Relaxed structures: Ti4Si3Ge

Biaxial strain was applied to Ti4Si3Ge in the (010) plane. Positive strain is tensile. Indices refer to the conventional cell of the ordered crystal (Pmmm). The atoms and the rest of the lattice relaxed, so that the only stress is the imposed one.

Ti4Si3Ge (Pmmm), -2% biaxial strain in the (010) plane, relaxed in PBEsol (GPAW):
{"group": "Pmmm", "cell": {"a": 3.556, "b": 4.334, "c": 14.872}, "sites": [["Ge", "2t", 0.5, 0.5, 0.1263], ["Si", "2q", 0, 0, 0.1258], ["Si", "2q", 0, 0, 0.3759], ["Si", "2t", 0.5, 0.5, 0.3763], ["Ti", "1b", 0.5, 0, 0], ["Ti", "1d", 0.5, 0, 0.5], ["Ti", "1e", 0, 0.5, 0], ["Ti", "1g", 0, 0.5, 0.5], ["Ti", "2r", 0, 0.5, 0.2535], ["Ti", "2s", 0.5, 0, 0.2521]]}

Ti4Si3Ge (Pmmm), -1% biaxial strain in the (010) plane, relaxed in PBEsol (GPAW):
{"group": "Pmmm", "cell": {"a": 3.592, "b": 4.268, "c": 15.023}, "sites": [["Ge", "2t", 0.5, 0.5, 0.1263], ["Si", "2q", 0, 0, 0.1259], ["Si", "2q", 0, 0, 0.376], ["Si", "2t", 0.5, 0.5, 0.3763], ["Ti", "1b", 0.5, 0, 0], ["Ti", "1d", 0.5, 0, 0.5], ["Ti", "1e", 0, 0.5, 0], ["Ti", "1g", 0, 0.5, 0.5], ["Ti", "2r", 0, 0.5, 0.2535], ["Ti", "2s", 0.5, 0, 0.2524]]}

Ti4Si3Ge (Pmmm), +1% biaxial strain in the (010) plane, relaxed in PBEsol (GPAW):
{"group": "Pmmm", "cell": {"a": 3.665, "b": 4.16, "c": 15.327}, "sites": [["Ge", "2t", 0.5, 0.5, 0.1264], ["Si", "2q", 0, 0, 0.126], ["Si", "2q", 0, 0, 0.3761], ["Si", "2t", 0.5, 0.5, 0.3763], ["Ti", "1b", 0.5, 0, 0], ["Ti", "1d", 0.5, 0, 0.5], ["Ti", "1e", 0, 0.5, 0], ["Ti", "1g", 0, 0.5, 0.5], ["Ti", "2r", 0, 0.5, 0.2537], ["Ti", "2s", 0.5, 0, 0.2529]]}

Ti4Si3Ge (Pmmm), +2% biaxial strain in the (010) plane, relaxed in PBEsol (GPAW):
{"group": "Pmmm", "cell": {"a": 3.701, "b": 4.1, "c": 15.479}, "sites": [["Ge", "2t", 0.5, 0.5, 0.1264], ["Si", "2q", 0, 0, 0.126], ["Si", "2q", 0, 0, 0.3762], ["Si", "2t", 0.5, 0.5, 0.3764], ["Ti", "1b", 0.5, 0, 0], ["Ti", "1d", 0.5, 0, 0.5], ["Ti", "1e", 0, 0.5, 0], ["Ti", "1g", 0, 0.5, 0.5], ["Ti", "2r", 0, 0.5, 0.2539], ["Ti", "2s", 0.5, 0, 0.2532]]}

Ti4Si3Ge (Pmmm), +2% biaxial strain in the (010) plane, other dimensions held, relaxed in PBEsol (GPAW):
{"group": "Pmmm", "cell": {"a": 3.701, "b": 4.213, "c": 15.479}, "sites": [["Ge", "2t", 0.5, 0.5, 0.1264], ["Si", "2q", 0, 0, 0.126], ["Si", "2q", 0, 0, 0.3761], ["Si", "2t", 0.5, 0.5, 0.3763], ["Ti", "1b", 0.5, 0, 0], ["Ti", "1d", 0.5, 0, 0.5], ["Ti", "1e", 0, 0.5, 0], ["Ti", "1g", 0, 0.5, 0.5], ["Ti", "2r", 0, 0.5, 0.2539], ["Ti", "2s", 0.5, 0, 0.253]]}
